Relaxed structures from a DFT study of Sn on Y's site in YF3 (Pnma)

They can include metastable forms and reference structures, such as a clean host or a free molecule. Learned potentials proposed many of the starting structures, and made any amorphous part.

A periodic cell (F144SnY47, charge -3), relaxed in r2SCAN:
192
Lattice="0 -13.7217 0 12.7464 -6.8609 0 0 -6.8609 13.1298" pbc="T T T"
F 9.569 -15.287 0.303
Y 7.201 -12.007 0.267
F 9.561 -8.734 0.297
Y 0.861 -5.145 0.29
Y 7.197 -5.145 0.295
F 3.342 -15.468 0.378
F 3.341 -8.544 0.378
F 11.675 -13.234 0.517
F 11.676 -10.777 0.518
F 5.309 -6.425 0.533
F 5.31 -3.865 0.534
F 5.417 -13.35 0.597
F 5.416 -10.664 0.598
F 11.354 -17.001 0.862
F 11.328 -7.026 0.871
F 8.512 -17.577 1.64
F 8.512 -6.436 1.637
Y 10.502 -18.868 1.716
F 8.488 -13.274 1.665
F 8.486 -10.739 1.667
F 2.158 -6.412 1.682
F 2.157 -3.878 1.683
F 6.539 -15.5 1.794
F 2.233 -13.392 1.784
Y 3.953 -12.006 1.846
F 2.234 -10.62 1.785
F 6.538 -8.513 1.794
Y 10.372 -12.005 1.918
F 0.194 -8.414 1.863
Y 4.034 -5.145 1.928
F 0.194 -1.873 1.863
Y 8.736 -15.459 2.427
Y 8.735 -8.553 2.424
Y 2.376 -15.429 2.485
Y 2.376 -8.583 2.485
F 6.212 -12.006 2.605
F 12.607 -12.006 2.573
F 6.248 -5.146 2.582
F 12.457 -18.87 2.742
F 4.265 -16.743 2.738
F 4.33 -14.192 2.746
F 10.607 -14.164 2.675
F 4.331 -9.82 2.746
F 10.608 -9.845 2.672
F 4.264 -7.268 2.739
F 10.465 -16.732 2.991
F 10.457 -7.275 3.005
F 7.434 -14.164 3.821
F 7.434 -9.847 3.822
F 7.46 -16.716 3.865
F 1.055 -14.19 3.896
F 1.054 -9.823 3.895
F 1.096 -7.272 3.915
F 7.461 -7.295 3.864
F 1.095 -3.018 3.914
F 3.093 -12.005 4.042
F 9.417 -12.005 3.983
F 3.071 -5.145 4.016
F 9.427 -18.863 4.08
Y 5.568 -15.441 4.106
Y 11.906 -15.439 4.106
Y 5.569 -8.571 4.106
Y 11.905 -8.572 4.107
Y 7.27 -18.867 4.641
Y 0.855 -12.006 4.615
Y 7.196 -12.006 4.623
Y 0.838 -5.144 4.654
F 3.359 -15.444 4.782
F 9.716 -15.332 4.845
F 9.718 -8.686 4.85
F 3.359 -8.568 4.781
F 5.358 -17.587 4.907
F 5.351 -13.302 4.938
F 11.68 -13.282 4.861
F 5.352 -10.709 4.939
F 11.679 -10.729 4.861
F 5.358 -6.425 4.907
F 11.757 -20.173 5.001
F 11.755 -17.561 4.997
F 2.146 -13.291 6.043
F 8.469 -13.295 6.006
F 2.146 -10.72 6.043
F 8.466 -10.72 6.008
F 8.497 -20.161 6.069
F 2.154 -17.596 6.061
F 8.495 -17.574 6.072
F 2.154 -6.416 6.06
F 0.14 -15.47 6.192
F 6.52 -15.433 6.191
F 6.521 -8.579 6.191
F 0.141 -8.544 6.192
Y 4.054 -18.867 6.276
Y 10.407 -18.867 6.268
Y 4.041 -12.005 6.286
Y 10.362 -12.005 6.262
Y 2.36 -15.428 6.83
Y 2.361 -8.583 6.83
Y 8.731 -15.425 6.85
F 12.606 -12.006 6.869
Y 8.731 -8.588 6.85
F 6.238 -18.868 6.958
F 12.621 -18.865 6.983
F 6.228 -12.007 6.984
F 10.607 -21.017 7.098
F 4.258 -16.712 7.079
F 10.608 -16.717 7.097
F 4.25 -14.149 7.091
F 10.609 -14.14 7.068
F 4.25 -9.862 7.09
F 10.608 -9.873 7.07
F 4.258 -7.3 7.08
F 7.419 -21.016 8.228
F 1.08 -16.708 8.2
F 7.419 -16.719 8.229
F 7.436 -14.156 8.239
F 1.063 -14.144 8.2
F 9.316 -12.007 8.204
F 1.064 -9.866 8.201
F 7.436 -9.856 8.24
F 1.079 -7.303 8.2
F 3.09 -18.867 8.313
F 9.415 -18.868 8.357
F 3.058 -12.006 8.353
Y 11.913 -22.308 8.464
Y 5.542 -15.429 8.483
Y 11.914 -15.426 8.464
Y 5.542 -8.585 8.483
Y 0.887 -5.144 8.901
Y 7.205 -18.868 9.02
Y 0.84 -12.006 9.018
F 9.701 -22.284 9.12
F 9.701 -15.45 9.119
F 3.338 -15.413 9.117
Y 7.277 -12.006 9.061
F 3.338 -8.599 9.118
F 11.678 -24.427 9.204
F 11.694 -20.141 9.249
F 11.694 -17.592 9.248
F 11.679 -13.307 9.207
F 5.326 -20.157 9.271
F 5.326 -17.579 9.271
F 5.338 -13.287 9.28
F 5.337 -10.728 9.28
F 2.213 -20.184 10.354
F 8.503 -20.153 10.389
F 8.503 -17.582 10.388
F 2.217 -17.55 10.351
F 2.157 -13.285 10.388
F 8.594 -13.288 10.416
F 2.157 -10.727 10.389
F 8.594 -10.725 10.416
F 6.535 -22.32 10.527
F 0.182 -15.361 10.47
F 6.533 -15.415 10.527
F 0.183 -8.65 10.471
Y 10.388 -18.868 10.624
Y 4.034 -18.868 10.69
Y 4.04 -12.006 10.655
F 0.096 -18.859 10.909
Y 10.6 -12.007 10.89
Y 8.736 -22.31 11.204
Y 2.352 -15.437 11.213
Y 8.734 -15.426 11.204
Y 2.352 -8.575 11.213
F 6.261 -18.869 11.302
F 12.599 -18.867 11.308
F 6.248 -12.006 11.329
F 4.284 -21.064 11.448
F 10.615 -20.97 11.419
F 10.616 -16.765 11.417
F 4.285 -16.671 11.447
F 10.676 -23.504 11.466
F 10.674 -14.232 11.464
F 4.254 -14.134 11.463
F 4.255 -9.878 11.462
F 7.406 -21.007 12.545
F 7.401 -16.73 12.542
F 7.407 -23.589 12.579
F 0.951 -16.535 12.556
F 1.083 -14.06 12.578
F 7.406 -14.146 12.579
F 1.082 -9.952 12.578
F 0.951 -7.476 12.559
F 9.407 -18.867 12.724
F 3.065 -12.005 12.742
F 9.303 -12.004 12.733
F 3.545 -18.868 12.765
Y 5.543 -22.298 12.859
Y 11.898 -22.177 12.868
Y 11.895 -15.556 12.867
Y 5.542 -15.437 12.86
Sn 0.487 -18.87 13.11

A periodic cell (F144SnY47, charge -2, atomic moments summing to 0.6 μB), relaxed in r2SCAN:
192
Lattice="0 -13.7217 0 12.7464 -6.8609 0 0 -6.8609 13.1298" pbc="T T T"
Y 7.248 -12.007 0.26
Y 0.829 -5.146 0.287
Y 7.231 -5.146 0.279
F 3.367 -15.489 0.409
F 9.65 -15.384 0.358
F 9.65 -8.629 0.358
F 3.366 -8.524 0.409
F 11.413 -17.414 0.51
F 11.677 -13.279 0.54
F 11.677 -10.734 0.54
F 11.412 -6.599 0.51
F 5.328 -6.419 0.532
F 5.327 -3.872 0.532
F 5.526 -13.382 0.69
F 5.527 -10.63 0.69
F 8.538 -17.589 1.644
F 8.538 -6.424 1.644
F 2.311 -13.338 1.709
F 8.518 -13.287 1.667
F 2.31 -10.676 1.711
F 8.518 -10.725 1.667
F 2.134 -6.426 1.673
F 2.134 -3.866 1.673
F 6.553 -15.52 1.819
F 0.136 -8.55 1.84
F 6.553 -8.492 1.819
F 0.136 -1.742 1.84
Y 10.492 -18.867 1.871
Y 10.398 -12.006 1.932
Y 4.023 -5.146 1.917
Y 4.11 -12.006 1.982
Y 8.741 -15.452 2.454
Y 2.366 -15.415 2.46
Y 2.366 -8.599 2.46
Y 8.741 -8.561 2.454
F 12.609 -12.006 2.58
F 6.241 -5.145 2.582
F 4.246 -16.737 2.736
F 10.613 -14.147 2.722
F 6.292 -12.005 2.663
F 10.614 -9.865 2.722
F 4.246 -7.275 2.737
F 12.428 -18.868 2.845
F 10.593 -16.701 2.787
F 4.321 -14.193 2.771
F 4.321 -9.819 2.771
F 10.593 -7.312 2.788
F 7.457 -16.731 3.865
F 1.064 -14.154 3.871
F 7.444 -14.169 3.857
F 1.063 -9.859 3.871
F 7.444 -9.842 3.858
F 1.071 -7.294 3.866
F 7.457 -7.28 3.865
F 1.071 -2.998 3.866
F 9.432 -18.867 4.009
F 9.432 -12.006 4.012
F 3.058 -5.145 3.998
Y 5.56 -15.455 4.121
Y 11.92 -15.444 4.104
F 3.075 -12.007 4.069
Y 5.56 -8.557 4.121
Y 11.92 -8.569 4.104
Y 7.235 -18.867 4.641
Y 0.851 -5.146 4.646
Y 0.828 -12.007 4.676
Y 7.222 -12.006 4.675
F 3.343 -15.439 4.784
F 9.706 -15.42 4.789
F 3.343 -8.573 4.783
F 9.706 -8.594 4.79
F 5.338 -17.591 4.918
F 5.346 -13.296 4.934
F 11.701 -13.285 4.891
F 5.346 -10.716 4.935
F 11.701 -10.728 4.891
F 5.337 -6.421 4.918
F 11.701 -20.186 4.993
F 11.701 -17.549 4.993
F 2.143 -17.581 6.034
F 2.143 -6.431 6.034
F 8.498 -20.149 6.055
F 8.497 -17.586 6.055
F 2.132 -13.298 6.068
F 8.506 -13.289 6.051
F 2.131 -10.715 6.067
F 8.505 -10.724 6.052
F 0.146 -15.442 6.186
F 6.519 -15.45 6.191
F 0.146 -8.57 6.185
F 6.518 -8.562 6.191
Y 4.024 -18.867 6.307
Y 10.393 -18.867 6.303
Y 4.022 -12.006 6.292
Y 10.407 -12.006 6.289
Y 2.354 -15.439 6.843
Y 8.722 -15.443 6.845
Y 2.354 -8.574 6.843
Y 8.722 -8.57 6.845
F 12.621 -12.006 6.916
F 6.221 -18.867 6.983
F 12.609 -18.867 6.98
F 6.23 -12.007 6.964
F 10.599 -21.009 7.114
F 4.247 -16.719 7.099
F 10.599 -16.726 7.114
F 4.249 -14.155 7.095
F 10.611 -14.165 7.053
F 4.249 -9.856 7.095
F 10.611 -9.848 7.053
F 4.246 -7.293 7.099
F 7.408 -21.006 8.244
F 1.046 -16.72 8.202
F 7.408 -16.729 8.243
F 1.055 -14.152 8.231
F 7.409 -14.159 8.219
F 1.056 -9.861 8.231
F 7.408 -9.854 8.219
F 1.046 -7.292 8.201
F 3.015 -18.867 8.328
F 9.393 -12.006 8.342
F 9.398 -18.867 8.374
F 3.047 -12.006 8.365
Y 11.909 -22.299 8.47
Y 5.528 -15.445 8.5
Y 11.909 -15.436 8.47
Y 5.527 -8.568 8.5
Y 0.826 -18.867 9.017
Y 0.836 -12.007 9.03
Y 7.195 -12.007 9.022
F 9.681 -22.294 9.111
Y 7.173 -18.867 9.064
F 3.326 -15.415 9.133
F 9.681 -15.441 9.111
F 3.325 -8.598 9.133
F 11.646 -24.437 9.173
F 11.646 -13.298 9.172
F 5.287 -20.153 9.319
F 11.689 -20.146 9.27
F 5.287 -17.582 9.319
F 11.689 -17.588 9.271
F 5.312 -13.289 9.283
F 5.311 -10.726 9.282
F 2.151 -20.212 10.347
F 2.151 -17.523 10.348
F 8.508 -20.15 10.414
F 8.507 -17.585 10.415
F 2.145 -13.279 10.408
F 8.486 -13.302 10.376
F 2.145 -10.736 10.408
F 8.486 -10.711 10.376
F 0.154 -15.422 10.508
F 0.154 -8.59 10.508
F 6.514 -22.301 10.553
F 6.515 -15.433 10.553
Y 10.38 -12.007 10.623
Y 10.394 -18.867 10.655
Y 4.031 -12.007 10.684
Y 3.969 -18.867 10.773
F 12.531 -25.729 11.087
Y 8.729 -22.303 11.206
Y 2.346 -15.408 11.224
Y 8.729 -15.432 11.206
Y 2.346 -8.605 11.224
F 6.243 -18.868 11.346
F 12.596 -18.867 11.312
F 6.236 -12.007 11.325
F 10.613 -23.546 11.378
F 10.613 -14.189 11.378
F 4.24 -21.044 11.511
F 10.619 -21 11.451
F 4.241 -16.69 11.51
F 10.619 -16.734 11.452
F 4.255 -14.14 11.473
F 4.255 -9.873 11.472
F 7.425 -23.589 12.588
F 7.458 -21.025 12.571
F 7.458 -16.71 12.57
F 1.041 -16.521 12.627
F 1.043 -14.077 12.581
F 7.426 -14.146 12.588
F 9.339 -12.007 12.629
F 1.043 -9.936 12.58
F 1.041 -7.492 12.626
F 9.439 -18.868 12.74
F 3.051 -12.006 12.754
Y 5.557 -22.301 12.882
Y 11.885 -22.29 12.877
F 3.764 -18.865 12.94
Y 5.557 -15.433 12.882
Y 11.885 -15.445 12.877
Sn 1.087 -18.867 13.114

A periodic cell (F144SnY47, atomic moments summing to 1 μB), relaxed in r2SCAN:
192
Lattice="0 -13.7217 0 12.7464 -6.8609 0 0 -6.8609 13.1298" pbc="T T T"
Sn 0.864 -12.005 0.204
Y 7.202 -12.007 0.275
Y 0.838 -5.145 0.272
Y 7.215 -5.146 0.277
F 3.329 -15.439 0.385
F 9.703 -15.437 0.388
F 3.329 -8.574 0.386
F 9.703 -8.576 0.388
F 11.71 -20.149 0.528
F 11.71 -17.585 0.528
F 5.306 -13.285 0.527
F 11.692 -13.288 0.526
F 5.307 -10.728 0.527
F 11.693 -10.724 0.526
F 5.321 -6.428 0.527
F 5.322 -3.863 0.527
F 8.509 -17.584 1.665
F 2.13 -13.287 1.657
F 8.503 -13.288 1.663
F 2.13 -10.726 1.657
F 8.502 -10.724 1.664
F 2.133 -6.427 1.663
F 8.509 -6.429 1.665
F 2.133 -3.864 1.663
F 6.512 -15.434 1.805
F 0.142 -8.569 1.803
F 6.512 -8.578 1.805
F 0.142 -1.723 1.803
Y 10.413 -18.867 1.925
Y 4.017 -12.006 1.932
Y 10.395 -12.006 1.919
Y 4.025 -5.145 1.918
Y 2.345 -15.437 2.458
Y 8.722 -15.436 2.461
Y 2.345 -8.576 2.459
Y 8.722 -8.576 2.461
F 6.228 -12.007 2.577
F 12.605 -12.006 2.574
F 6.233 -5.146 2.575
F 12.535 -18.866 2.674
F 4.24 -16.718 2.714
F 10.613 -16.712 2.717
F 4.234 -14.153 2.717
F 10.612 -14.152 2.717
F 4.234 -9.859 2.717
F 10.613 -9.86 2.716
F 4.239 -7.294 2.715
F 10.613 -7.3 2.717
F 7.427 -16.717 3.852
F 1.054 -14.158 3.855
F 7.426 -14.153 3.853
F 1.054 -9.855 3.855
F 7.426 -9.858 3.853
F 1.054 -7.292 3.852
F 7.427 -7.294 3.852
F 1.055 -2.999 3.852
F 9.42 -18.867 3.997
F 3.041 -12.006 3.997
F 9.417 -12.006 3.993
F 3.045 -5.145 3.99
Y 5.535 -15.436 4.106
Y 11.91 -15.439 4.109
Y 5.535 -8.576 4.106
Y 11.91 -8.575 4.109
Y 7.214 -18.867 4.647
Y 7.209 -12.006 4.65
Y 0.836 -5.146 4.646
Y 0.827 -12.007 4.658
F 3.329 -15.438 4.763
F 9.7 -15.435 4.766
F 3.329 -8.575 4.764
F 9.701 -8.579 4.766
F 11.686 -20.162 4.929
F 5.322 -17.584 4.901
F 11.686 -17.573 4.93
F 5.318 -13.289 4.903
F 11.692 -13.289 4.904
F 5.318 -10.724 4.903
F 11.692 -10.724 4.904
F 5.322 -6.428 4.901
F 8.505 -20.151 6.041
F 2.133 -17.586 6.039
F 8.504 -17.585 6.042
F 2.133 -13.291 6.046
F 8.506 -13.288 6.041
F 2.133 -10.722 6.046
F 8.505 -10.725 6.042
F 2.134 -6.426 6.039
F 0.141 -15.439 6.184
F 6.515 -15.436 6.18
F 0.141 -8.574 6.184
F 6.515 -8.576 6.18
Y 4.027 -18.867 6.287
Y 10.394 -18.868 6.301
Y 4.022 -12.006 6.296
Y 10.397 -12.007 6.295
Y 2.35 -15.436 6.834
Y 8.724 -15.436 6.838
Y 2.35 -8.577 6.834
Y 8.724 -8.578 6.838
F 12.605 -12.007 6.949
F 6.234 -18.868 6.95
F 12.605 -18.868 6.959
F 6.232 -12.007 6.951
F 10.609 -21.018 7.103
F 4.243 -16.719 7.089
F 10.609 -16.718 7.103
F 4.243 -14.154 7.092
F 10.615 -14.152 7.097
F 4.244 -9.858 7.091
F 10.615 -9.862 7.097
F 4.242 -7.293 7.089
F 7.43 -21.016 8.229
F 1.054 -16.719 8.224
F 7.429 -16.719 8.229
F 1.054 -14.156 8.232
F 7.429 -14.153 8.23
F 1.054 -9.858 8.232
F 7.429 -9.86 8.229
F 1.054 -7.294 8.224
F 3.053 -18.867 8.36
F 9.418 -18.867 8.373
F 3.047 -12.007 8.371
F 9.42 -12.007 8.372
Y 11.91 -22.299 8.487
Y 5.539 -15.436 8.48
Y 11.91 -15.436 8.487
Y 5.539 -8.577 8.48
Y 0.846 -18.867 9.009
Y 7.213 -18.868 9.024
Y 0.838 -12.007 9.028
Y 7.21 -12.007 9.025
F 9.702 -22.302 9.146
F 3.331 -15.437 9.136
F 9.702 -15.433 9.146
F 3.331 -8.578 9.136
F 11.7 -24.45 9.292
F 5.322 -20.151 9.275
F 11.693 -20.15 9.284
F 5.322 -17.585 9.275
F 11.693 -17.584 9.285
F 5.321 -13.29 9.28
F 11.7 -13.284 9.291
F 5.321 -10.725 9.28
F 2.138 -20.152 10.401
F 8.505 -20.15 10.419
F 2.138 -17.584 10.402
F 8.505 -17.585 10.419
F 2.137 -13.289 10.417
F 8.506 -13.288 10.419
F 2.136 -10.725 10.418
F 8.506 -10.725 10.419
F 6.515 -22.297 10.557
F 0.143 -15.436 10.557
F 6.515 -15.437 10.557
F 0.143 -8.577 10.557
Y 4.025 -18.868 10.652
Y 10.397 -18.867 10.676
Y 4.028 -12.007 10.673
Y 10.391 -12.007 10.674
Y 8.723 -22.297 11.217
Y 2.355 -15.436 11.206
Y 8.723 -15.438 11.217
Y 2.354 -8.578 11.206
F 12.628 -25.728 11.336
F 6.227 -18.868 11.326
F 12.607 -18.868 11.33
F 6.236 -12.007 11.33
F 10.616 -23.584 11.473
F 4.24 -21.011 11.466
F 10.614 -21.016 11.472
F 4.24 -16.724 11.466
F 10.614 -16.718 11.472
F 4.244 -14.156 11.468
F 10.616 -14.151 11.473
F 4.244 -9.858 11.467
F 7.427 -23.579 12.607
F 7.423 -21.014 12.608
F 1.063 -16.718 12.595
F 7.422 -16.721 12.607
F 1.056 -14.156 12.604
F 7.428 -14.156 12.608
F 1.056 -9.857 12.604
F 1.063 -7.294 12.596
F 3.019 -18.868 12.727
F 9.414 -18.867 12.747
F 3.047 -12.006 12.745
F 9.423 -12.007 12.745
Y 5.534 -22.296 12.862
Y 11.912 -22.298 12.863
Y 5.534 -15.439 12.862
Y 11.912 -15.437 12.863

A periodic cell (F72SnY23, charge -3), relaxed in r2SCAN:
96
Lattice="6.3732 -6.8609 4.3766 -6.3732 -6.8609 -4.3766 6.3732 0 -8.7532" pbc="T T T"
F 2.338 -6.475 -11.425
Y 2.343 -8.527 -10.675
F 0.985 -7.25 -9.277
Y 5.52 -8.585 -8.995
F 3.013 -5.139 -9.031
Y 5.525 -1.698 -8.996
F 3.217 -8.474 -8.423
Y 0.673 -5.141 -8.369
F 4.92 -10.477 -8.208
F 5.294 -6.417 -8.198
F 5.294 -3.863 -8.198
F -1.147 -6.484 -8.075
F 2.138 -10.7 -7.195
F 2.077 -6.421 -7.062
F 8.485 -6.441 -7.115
F 2.077 -3.859 -7.064
F 8.485 -3.84 -7.116
F 8.711 -10.668 -7.047
F 0.12 -8.575 -6.976
Y 4.096 -11.998 -6.904
F 6.484 -8.547 -6.917
Y 3.966 -5.14 -6.861
F 6.483 -1.732 -6.918
Y 2.334 -8.586 -6.336
Y 8.718 -8.615 -6.299
Y 2.331 -1.694 -6.34
F 6.207 -5.14 -6.189
F 4.209 -7.281 -6.067
F -0.144 -5.138 -6.108
F 4.207 -2.996 -6.069
F 4.165 -9.82 -5.956
F -2.172 -7.316 -5.925
F 4.156 -0.456 -5.945
F 5.965 -12.003 -5.849
F 2.92 -11.995 -4.975
F 1.01 -9.867 -5.019
F 7.358 -9.891 -4.9
F 1.099 -7.324 -4.944
F 7.394 -7.305 -4.926
F 9.316 -5.138 -4.914
F 1.103 -2.955 -4.943
F 7.392 -2.976 -4.927
F 3.053 -5.139 -4.773
Y -0.827 -8.579 -4.632
Y 5.499 -8.599 -4.647
Y 5.499 -1.681 -4.646
F -2.369 -5.141 -4.421
Y 0.851 -12.001 -4.186
F 9.589 -8.671 -4.051
Y 0.852 -5.141 -4.115
Y 7.208 -5.14 -4.143
F -1.109 -10.724 -3.989
F -3.028 -8.642 -3.978
F 3.326 -8.483 -3.975
F 3.334 -1.804 -3.964
F 5.303 -6.418 -3.887
F 5.303 -3.862 -3.887
F 11.287 -6.673 -3.822
F 5.224 -10.659 -3.703
F -0.761 -6.583 -3.607
F -0.761 -3.698 -3.612
F 2.174 -13.407 -2.95
F 2.169 -10.595 -2.946
F 8.513 -6.439 -2.819
F 2.144 -6.41 -2.736
F 2.143 -3.874 -2.734
F 0.195 -8.705 -2.625
F 6.492 -8.57 -2.601
F 0.198 -1.577 -2.631
Y 4.03 -5.141 -2.475
Y -2.264 -5.142 -2.305
Y 3.804 -12 -2.183
F -0.172 -12.007 -2.142
Y 2.343 -8.554 -1.915
F 6.245 -5.14 -1.887
Y 2.343 -1.728 -1.914
F -2.14 -9.835 -1.75
F 4.245 -7.284 -1.713
F -0.1 -5.139 -1.691
F 4.245 -3 -1.707
F 4.2 -9.825 -1.551
F -2.053 -7.322 -1.608
F -2.049 -2.959 -1.611
F 7.384 -7.271 -0.646
F 1.027 -7.214 -0.574
F 1.029 -3.067 -0.572
F 1.051 -9.635 -0.477
F 1.048 -0.648 -0.483
F 3.021 -5.143 -0.41
Y 5.548 -8.564 -0.261
Sn 1.18 -12.007 -0.171
Y 0.819 -5.14 0.313
F 3.349 -8.499 0.401
F 5.263 -6.42 0.383
Y 4.021 -5.139 1.859
F 4.236 -7.305 2.629

A periodic cell (F144SnY47, charge -3), relaxed in r2SCAN:
192
Lattice="0 -13.7217 0 12.7464 -6.8609 0 0 -6.8609 13.1298" pbc="T T T"
Y 7.216 -12.007 0.247
F 9.612 -15.343 0.336
F 9.612 -8.67 0.336
Y 0.817 -5.146 0.281
Y 7.239 -5.146 0.286
F 3.364 -15.518 0.416
F 3.364 -8.496 0.418
F 11.29 -17.315 0.526
F 11.657 -13.276 0.53
F 11.657 -10.738 0.529
F 11.291 -6.699 0.528
F 5.324 -6.412 0.525
F 5.324 -3.879 0.525
F 5.621 -13.472 0.812
F 5.619 -10.542 0.81
F 8.549 -17.594 1.644
F 8.549 -6.42 1.643
F 2.361 -13.343 1.696
F 8.498 -13.288 1.662
F 2.361 -10.671 1.697
F 8.498 -10.725 1.663
F 2.121 -6.424 1.671
F 2.121 -3.869 1.671
Y 10.545 -18.868 1.837
F 6.559 -15.595 1.834
F 0.128 -8.542 1.834
F 6.558 -8.419 1.833
F 0.129 -1.75 1.833
Y 10.37 -12.007 1.919
Y 4.014 -5.146 1.906
Y 4.133 -12.007 2.049
Y 8.735 -15.46 2.449
Y 8.735 -8.553 2.448
Y 2.362 -15.405 2.454
Y 2.362 -8.609 2.454
F 12.59 -12.007 2.566
F 6.24 -5.146 2.583
F 4.236 -16.746 2.738
F 10.6 -14.147 2.715
F 6.301 -12.005 2.708
F 10.601 -9.866 2.713
F 4.236 -7.267 2.739
F 10.579 -16.7 2.822
F 4.319 -14.206 2.808
F 4.319 -9.807 2.808
F 10.578 -7.313 2.824
F 12.423 -18.868 2.885
F 7.47 -16.735 3.884
F 7.436 -14.178 3.855
F 1.064 -14.15 3.868
F 1.063 -9.864 3.868
F 7.436 -9.834 3.856
F 1.061 -7.296 3.853
F 7.469 -7.277 3.883
F 1.06 -2.997 3.853
F 9.437 -18.868 4.018
F 9.421 -12.007 4.016
F 3.055 -5.146 3.987
Y 5.559 -15.466 4.124
Y 11.914 -15.446 4.102
F 3.073 -12.007 4.103
Y 11.914 -8.568 4.101
Y 5.559 -8.547 4.124
Y 7.248 -18.867 4.639
Y 0.839 -5.146 4.627
Y 0.82 -12.007 4.695
Y 7.215 -12.007 4.691
F 3.338 -15.445 4.791
F 9.697 -15.409 4.802
F 3.338 -8.569 4.792
F 9.697 -8.606 4.802
F 5.345 -17.595 4.914
F 5.346 -13.297 4.946
F 11.689 -13.287 4.879
F 5.346 -10.716 4.947
F 11.689 -10.727 4.878
F 5.345 -6.418 4.914
F 11.699 -20.19 5.011
F 11.698 -17.546 5.01
F 2.133 -17.574 6
F 2.133 -6.439 6
F 8.488 -20.15 6.062
F 8.488 -17.585 6.063
F 2.127 -13.298 6.079
F 8.494 -13.291 6.054
F 2.127 -10.715 6.079
F 8.494 -10.723 6.055
F 6.512 -15.451 6.19
F 0.136 -15.425 6.169
F 0.135 -8.589 6.17
F 6.512 -8.562 6.19
Y 4.016 -18.867 6.294
Y 10.379 -18.868 6.3
Y 4.021 -12.007 6.304
Y 10.4 -12.007 6.281
Y 2.345 -15.438 6.839
Y 2.345 -8.575 6.839
Y 8.705 -15.446 6.852
F 12.609 -12.006 6.883
Y 8.705 -8.568 6.852
F 6.196 -18.866 6.993
F 12.601 -18.867 6.987
F 10.599 -14.172 7.039
F 6.231 -12.008 6.972
F 10.599 -9.842 7.038
F 10.581 -21.005 7.114
F 4.234 -16.714 7.084
F 10.582 -16.73 7.114
F 4.25 -14.154 7.09
F 4.249 -9.859 7.09
F 4.234 -7.298 7.084
F 0.999 -16.713 8.143
F 1 -7.3 8.143
F 7.382 -20.998 8.24
F 2.953 -18.867 8.228
F 7.382 -16.736 8.24
F 7.393 -14.161 8.219
F 1.038 -14.146 8.226
F 1.039 -9.867 8.227
F 7.392 -9.852 8.219
F 9.375 -12.007 8.323
F 9.365 -18.867 8.371
F 3.037 -12.007 8.368
Y 11.892 -22.296 8.462
Y 5.509 -15.459 8.508
Y 11.892 -15.439 8.462
Y 5.508 -8.554 8.508
Y 0.822 -12.007 9.044
Y 7.192 -12.007 9.033
Y 0.823 -5.146 8.962
F 11.617 -24.436 9.143
F 9.658 -22.29 9.094
Y 7.08 -18.867 9.106
F 3.311 -15.38 9.113
F 9.659 -15.447 9.094
F 11.618 -13.3 9.143
F 3.312 -8.633 9.114
F 5.24 -20.177 9.325
F 11.666 -20.14 9.252
F 5.239 -17.558 9.326
F 11.666 -17.595 9.252
F 5.303 -13.286 9.28
F 5.303 -10.73 9.278
F 2.138 -17.459 10.214
F 2.138 -6.555 10.214
F 8.481 -20.152 10.398
F 8.481 -17.583 10.399
F 2.139 -13.276 10.407
F 8.491 -13.302 10.367
F 2.139 -10.738 10.408
F 8.491 -10.712 10.367
F 6.503 -22.316 10.549
F 0.139 -15.402 10.486
F 6.503 -15.42 10.55
F 0.14 -8.612 10.485
Y 10.358 -18.868 10.632
Y 10.393 -12.007 10.629
Y 4.026 -12.007 10.685
Y 3.811 -18.867 10.933
F 12.57 -25.728 10.995
Y 8.716 -22.3 11.194
Y 2.336 -15.418 11.213
Y 8.716 -15.435 11.195
Y 2.337 -8.596 11.213
F 10.612 -23.533 11.348
F 6.245 -18.867 11.349
F 12.572 -18.867 11.3
F 10.613 -14.202 11.348
F 6.237 -12.007 11.321
F 10.599 -20.992 11.43
F 10.6 -16.743 11.43
F 4.221 -21.059 11.544
F 4.22 -16.677 11.545
F 4.247 -14.137 11.469
F 4.249 -9.876 11.467
F 7.443 -21.03 12.543
F 7.443 -16.705 12.544
F 7.424 -23.596 12.583
F 1.015 -16.493 12.604
F 1.034 -14.063 12.568
F 7.424 -14.14 12.583
F 9.328 -12.007 12.608
F 1.035 -9.95 12.569
F 1.014 -7.52 12.603
F 9.411 -18.868 12.729
F 3.047 -12.006 12.755
Y 5.558 -22.309 12.892
Y 11.868 -22.278 12.86
Y 11.868 -15.457 12.86
Y 5.558 -15.426 12.892
Sn 1.172 -18.867 12.99
F 4.072 -18.871 13.05
